Relaxed structures: InGa2AlP4

In InGa2AlP4, every In atom was replaced by As or Sb. Each began in the structure of InGa2AlP4, and the atoms and the lattice relaxed within its symmetry.

AsGa2AlP4 (P-4m2), held on the lattice of InGa2AlP4, relaxed in PBEsol (VASP):
{"group": "P-4m2", "cell": {"a": 3.922, "c": 11.144}, "sites": [["Al", "1c", 0.5, 0.5, 0.5], ["As", "1b", 0.5, 0.5, 0], ["Ga", "2e", 0, 0, 0.2587], ["P", "2g", 0, 0.5, 0.3793], ["P", "2g", 0, 0.5, 0.8605]]}
